Relaxed structures: GeC3O8

A uniaxial stress strained GeC3O8 along [100]. Positive strain is tensile. Indices refer to the conventional cell of the ordered crystal (C2). The atoms and the rest of the lattice relaxed, so that the only stress is the imposed one.

GeC3O8 (C2), relaxed in r2SCAN (VASP):
{"group": "C2", "cell": {"a": 5.92, "b": 5.906, "c": 6.081, "beta": 90.08}, "sites": [["C", "2a", 0, 0.3167, 0], ["C", "4c", 0.1792, 0.9936, 0.2193], ["Ge", "2b", 0, 0.6992, 0.5], ["O", "4c", 0.0352, 0.8147, 0.2369], ["O", "4c", 0.043, 0.1983, 0.1904], ["O", "4c", 0.1818, 0.4732, 0.9604], ["O", "4c", 0.2222, 0.5122, 0.574]]}

GeC3O8 (C2), +1% uniaxial strain along [100], relaxed in r2SCAN (VASP):
{"group": "C2", "cell": {"a": 5.98, "b": 5.893, "c": 6.065, "beta": 90.1}, "sites": [["C", "2a", 0, 0.3166, 0], ["C", "4c", 0.1809, 0.9935, 0.2195], ["Ge", "2b", 0, 0.6983, 0.5], ["O", "4c", 0.038, 0.8144, 0.2368], ["O", "4c", 0.0442, 0.1983, 0.1906], ["O", "4c", 0.1806, 0.4736, 0.96], ["O", "4c", 0.2217, 0.5129, 0.5734]]}

GeC3O8 (C2), +1% uniaxial strain along [100], relaxed in PBEsol (VASP):
{"group": "C2", "cell": {"a": 5.968, "b": 5.885, "c": 6.098, "beta": 90.24}, "sites": [["C", "2a", 0, 0.3167, 0], ["C", "4c", 0.1812, 0.9938, 0.2192], ["Ge", "2b", 0, 0.701, 0.5], ["O", "4c", 0.0378, 0.8134, 0.2357], ["O", "4c", 0.045, 0.1983, 0.1899], ["O", "4c", 0.1802, 0.4737, 0.9593], ["O", "4c", 0.2217, 0.512, 0.5738]]}

GeC3O8 (C2), +2% uniaxial strain along [100], relaxed in r2SCAN (VASP):
{"group": "C2", "cell": {"a": 6.039, "b": 5.879, "c": 6.051, "beta": 90.1}, "sites": [["C", "2a", 0, 0.3164, 0], ["C", "4c", 0.1825, 0.9934, 0.2198], ["Ge", "2b", 0, 0.6974, 0.5], ["O", "4c", 0.0407, 0.814, 0.2368], ["O", "4c", 0.0454, 0.1983, 0.1907], ["O", "4c", 0.1795, 0.4739, 0.9595], ["O", "4c", 0.2212, 0.5136, 0.5729]]}

GeC3O8 (C2), +2% uniaxial strain along [100], relaxed in PBEsol (VASP):
{"group": "C2", "cell": {"a": 6.027, "b": 5.872, "c": 6.082, "beta": 90.23}, "sites": [["C", "2a", 0, 0.3165, 0], ["C", "4c", 0.1828, 0.9936, 0.2196], ["Ge", "2b", 0, 0.6999, 0.5], ["O", "4c", 0.0406, 0.8131, 0.2357], ["O", "4c", 0.0462, 0.1983, 0.19], ["O", "4c", 0.1791, 0.4741, 0.9588], ["O", "4c", 0.2214, 0.5127, 0.5732]]}

GeC3O8 (C2), +3% uniaxial strain along [100], relaxed in r2SCAN (VASP):
{"group": "C2", "cell": {"a": 6.098, "b": 5.866, "c": 6.036, "beta": 90.09}, "sites": [["C", "2a", 0, 0.3162, 0], ["C", "4c", 0.184, 0.9932, 0.2202], ["Ge", "2b", 0, 0.6963, 0.5], ["O", "4c", 0.0433, 0.8136, 0.2368], ["O", "4c", 0.0465, 0.1984, 0.1908], ["O", "4c", 0.1784, 0.4742, 0.959], ["O", "4c", 0.2208, 0.5143, 0.5723]]}

GeC3O8 (C2), +3% uniaxial strain along [100], relaxed in PBEsol (VASP):
{"group": "C2", "cell": {"a": 6.086, "b": 5.859, "c": 6.068, "beta": 90.21}, "sites": [["C", "2a", 0, 0.3163, 0], ["C", "4c", 0.1843, 0.9935, 0.2199], ["Ge", "2b", 0, 0.6988, 0.5], ["O", "4c", 0.0432, 0.8127, 0.2357], ["O", "4c", 0.0473, 0.1983, 0.1901], ["O", "4c", 0.1779, 0.4744, 0.9582], ["O", "4c", 0.221, 0.5135, 0.5726]]}

GeC3O8 (C2), +3% uniaxial strain along [100], other dimensions held, relaxed in r2SCAN (VASP):
{"group": "C2", "cell": {"a": 6.098, "b": 5.903, "c": 6.083, "beta": 90.08}, "sites": [["C", "2a", 0, 0.3143, 0], ["C", "4c", 0.1852, 0.9931, 0.22], ["Ge", "2b", 0, 0.6981, 0.5], ["O", "4c", 0.0444, 0.8146, 0.2386], ["O", "4c", 0.0473, 0.1973, 0.1893], ["O", "4c", 0.178, 0.4726, 0.9583], ["O", "4c", 0.2195, 0.5162, 0.5742]]}

GeC3O8 (C2), +3% uniaxial strain along [100], other dimensions held, relaxed in PBEsol (VASP):
{"group": "C2", "cell": {"a": 6.086, "b": 5.9, "c": 6.113, "beta": 90.25}, "sites": [["C", "2a", 0, 0.3144, 0], ["C", "4c", 0.1856, 0.9934, 0.2198], ["Ge", "2b", 0, 0.7008, 0.5], ["O", "4c", 0.0444, 0.8138, 0.2375], ["O", "4c", 0.0484, 0.1972, 0.1886], ["O", "4c", 0.1774, 0.4726, 0.9575], ["O", "4c", 0.2195, 0.5153, 0.5744]]}
